Fe3CoNi8 (C2/m)

The starting structure is that of Ni3Fe (Pm-3m), with 1/9 of the Ni replaced by Co in one ordered arrangement.

How was it computed?
PBEsol: plane-wave DFT (VASP), gave the structure
MACE-MPA-0: machine-learned potential, relaxed for itself
r2SCAN: meta-GGA DFT (VASP), at the PBEsol geometry
LDA: all-electron DFT (FLEUR), at the PBEsol geometry

Computing times, on virtual CPUs of a shared Intel Xeon server
Method | k-points | One run
PBEsol (VASP) | 7×7×5 | not given
LDA (FLEUR) | 7×7×5 | 25 min on 6 CPUs
r2SCAN (VASP) | 7×7×5 | not given
MACE-MPA-0 | n/a | under 1 s on 1 CPU
One run is the wall time to compute the 12-atom cell from scratch, at fixed geometry with those k-points, plus any analysis of its bands, orbitals and charges, which differs between methods.

The density of states is a broadened average over interpolated bands, and can be 20% or more from the value at the Fermi level itself. The spins were started parallel, and another order may lie lower.

What does the calculation predict?
Property | Method and value
Formation energy (eV/atom) | PBEsol gives −0.070, MACE-MPA-0 gives −0.078
Spin moment per atom (μB) | PBEsol gives 1.24, r2SCAN gives 1.37, LDA gives 1.20
Volume per atom (Å³) | PBEsol gives 10.59, MACE-MPA-0 gives 11.18
Bulk modulus (GPa) | MACE-MPA-0 gives 206
Density of states within 0.4 eV of E_F (states/eV per atom) | PBEsol gives 0.84, r2SCAN gives 0.57, LDA gives 0.95

It has no band gap in PBEsol, and the states at the Fermi level are mainly Ni d.

What is known of its stability?
At 0 K, MACE-MPA-0 finds no imaginary vibration in a supercell of 48 atoms.

Where are the atoms?
The crystal is monoclinic, C2/m (No. 12), with a = 8.578 Å, b = 4.911 Å, c = 6.036 Å, β = 90.7°. Its sites are Fe 4i (0.166, 0, 0.331), 2b (0, 1/2, 0); Co 2a (0, 0, 0); Ni 8j (0.416, 0.250, 0.333), 4i (0.333, 0, 0.667), 4e (1/4, 1/4, 0).